Relaxed structures: KBiHf2O6

In KBiHf2O6 at 15 GPa, every Bi atom was replaced by Sc, Y, Ce or Lu. Each began in the structure of KBiHf2O6, and the atoms and the lattice relaxed at 15 GPa within its symmetry.

KScHf2O6 (Amm2), at 15 GPa, relaxed in PBEsol (VASP):
{"group": "Amm2", "cell": {"a": 7.972, "b": 5.51, "c": 5.664}, "sites": [["Hf", "4c", 0.2484, 0, 0.5026], ["K", "2a", 0, 0, 0.0045], ["O", "2a", 0, 0, 0.497], ["O", "2b", 0.5, 0, 0.4665], ["O", "8f", 0.288, 0.2267, 0.2177], ["Sc", "2b", 0.5, 0, 0.1161]]}

KYHf2O6 (Amm2), at 15 GPa, relaxed in PBEsol (VASP):
{"group": "Amm2", "cell": {"a": 8.003, "b": 5.548, "c": 5.622}, "sites": [["Hf", "4c", 0.2478, 0, 0.5022], ["K", "2a", 0, 0, 0.002], ["O", "2a", 0, 0, 0.4932], ["O", "2b", 0.5, 0, 0.4698], ["O", "8f", 0.2865, 0.2376, 0.2318], ["Y", "2b", 0.5, 0, 0.0631]]}

KCeHf2O6 (Amm2), at 15 GPa, spin-polarized, relaxed in PBEsol (VASP):
{"group": "Amm2", "cell": {"a": 8.045, "b": 5.585, "c": 5.585}, "sites": [["Ce", "2b", 0.5, 0, 0.9966], ["Hf", "4c", 0.2468, 0, 0.496], ["K", "2a", 0, 0, 0.996], ["O", "2a", 0, 0, 0.4958], ["O", "2b", 0.5, 0, 0.4955], ["O", "8f", 0.285, 0.25, 0.746]]}

KLuHf2O6 (Amm2), at 15 GPa, relaxed in PBEsol (VASP):
{"group": "Amm2", "cell": {"a": 7.992, "b": 5.537, "c": 5.637}, "sites": [["Hf", "4c", 0.248, 0, 0.5029], ["K", "2a", 0, 0, 0.0033], ["Lu", "2b", 0.5, 0, 0.0778], ["O", "2a", 0, 0, 0.4944], ["O", "2b", 0.5, 0, 0.469], ["O", "8f", 0.2865, 0.2339, 0.2273]]}
